Relaxed structures: Sc5AlN6

A uniaxial stress strained Sc5AlN6 along [100]. Positive strain is tensile. Indices refer to the conventional cell of the ordered crystal (C2/m). On the cubic axes of the simpler crystal in which Al and Sc aren't told apart, [100] is of the type <552>. The atoms and the rest of the lattice relaxed, so that the only stress is the imposed one.

Sc5AlN6 (C2/m), +0.75% uniaxial strain along [100], relaxed in r2SCAN (VASP):
{"group": "C2/m", "cell": {"a": 16.395, "b": 3.137, "c": 5.447, "beta": 109.31}, "sites": [["Al", "2a", 0, 0, 0], ["N", "4i", 0.0775, 0.5, 0.2331], ["N", "4i", 0.0813, 0, 0.7548], ["N", "4i", 0.2493, 0.5, 0.7462], ["Sc", "2d", 0, 0.5, 0.5], ["Sc", "4i", 0.1647, 0.5, 0.999], ["Sc", "4i", 0.1648, 0, 0.4956]]}

Sc5AlN6 (C2/m), +0.75% uniaxial strain along [100], relaxed in PBEsol (Quantum ESPRESSO):
{"group": "C2/m", "cell": {"a": 16.266, "b": 3.113, "c": 5.403, "beta": 109.39}, "sites": [["Al", "2a", 0, 0, 0], ["N", "4i", 0.0781, 0.5, 0.2347], ["N", "4i", 0.0817, 0, 0.7534], ["N", "4i", 0.2495, 0.5, 0.7469], ["Sc", "2d", 0, 0.5, 0.5], ["Sc", "4i", 0.1647, 0, 0.4955], ["Sc", "4i", 0.1651, 0.5, 0.999]]}

Sc5AlN6 (C2/m), +1.5% uniaxial strain along [100], relaxed in r2SCAN (VASP):
{"group": "C2/m", "cell": {"a": 16.447, "b": 3.136, "c": 5.443, "beta": 108.85}, "sites": [["Al", "2a", 0, 0, 0], ["N", "4i", 0.0776, 0.5, 0.2336], ["N", "4i", 0.0812, 0, 0.7552], ["N", "4i", 0.2493, 0.5, 0.7463], ["Sc", "2d", 0, 0.5, 0.5], ["Sc", "4i", 0.1647, 0.5, 0.999], ["Sc", "4i", 0.1649, 0, 0.4961]]}

Sc5AlN6 (C2/m), +1.5% uniaxial strain along [100], relaxed in PBEsol (Quantum ESPRESSO):
{"group": "C2/m", "cell": {"a": 16.321, "b": 3.11, "c": 5.4, "beta": 108.93}, "sites": [["Al", "2a", 0, 0, 0], ["N", "4i", 0.0782, 0.5, 0.2351], ["N", "4i", 0.0816, 0, 0.7537], ["N", "4i", 0.2495, 0.5, 0.747], ["Sc", "2d", 0, 0.5, 0.5], ["Sc", "4i", 0.1648, 0, 0.496], ["Sc", "4i", 0.165, 0.5, 0.999]]}

Sc5AlN6 (C2/m), +2.25% uniaxial strain along [100], relaxed in r2SCAN (VASP):
{"group": "C2/m", "cell": {"a": 16.498, "b": 3.134, "c": 5.44, "beta": 108.37}, "sites": [["Al", "2a", 0, 0, 0], ["N", "4i", 0.0777, 0.5, 0.2341], ["N", "4i", 0.0811, 0, 0.7556], ["N", "4i", 0.2493, 0.5, 0.7463], ["Sc", "2d", 0, 0.5, 0.5], ["Sc", "4i", 0.1646, 0.5, 0.999], ["Sc", "4i", 0.165, 0, 0.4966]]}

Sc5AlN6 (C2/m), +2.25% uniaxial strain along [100], relaxed in PBEsol (Quantum ESPRESSO):
{"group": "C2/m", "cell": {"a": 16.373, "b": 3.108, "c": 5.396, "beta": 108.47}, "sites": [["Al", "2a", 0, 0, 0], ["N", "4i", 0.0783, 0.5, 0.2356], ["N", "4i", 0.0815, 0, 0.7541], ["N", "4i", 0.2495, 0.5, 0.747], ["Sc", "2d", 0, 0.5, 0.5], ["Sc", "4i", 0.1649, 0, 0.4965], ["Sc", "4i", 0.165, 0.5, 0.999]]}

Sc5AlN6 (C2/m), +2.25% uniaxial strain along [100], other dimensions held, relaxed in r2SCAN (VASP):
{"group": "C2/m", "cell": {"a": 16.564, "b": 3.14, "c": 5.465, "beta": 108.76}, "sites": [["Al", "2a", 0, 0, 0], ["N", "4i", 0.0776, 0.5, 0.2334], ["N", "4i", 0.0813, 0, 0.7547], ["N", "4i", 0.2493, 0.5, 0.7462], ["Sc", "2d", 0, 0.5, 0.5], ["Sc", "4i", 0.1646, 0.5, 0.9988], ["Sc", "4i", 0.165, 0, 0.4963]]}

Sc5AlN6 (C2/m), +2.25% uniaxial strain along [100], other dimensions held, relaxed in PBEsol (Quantum ESPRESSO):
{"group": "C2/m", "cell": {"a": 16.429, "b": 3.115, "c": 5.419, "beta": 108.8}, "sites": [["Al", "2a", 0, 0, 0], ["N", "4i", 0.0782, 0.5, 0.2351], ["N", "4i", 0.0817, 0, 0.7534], ["N", "4i", 0.2495, 0.5, 0.747], ["Sc", "2d", 0, 0.5, 0.5], ["Sc", "4i", 0.1649, 0, 0.4962], ["Sc", "4i", 0.165, 0.5, 0.9988]]}
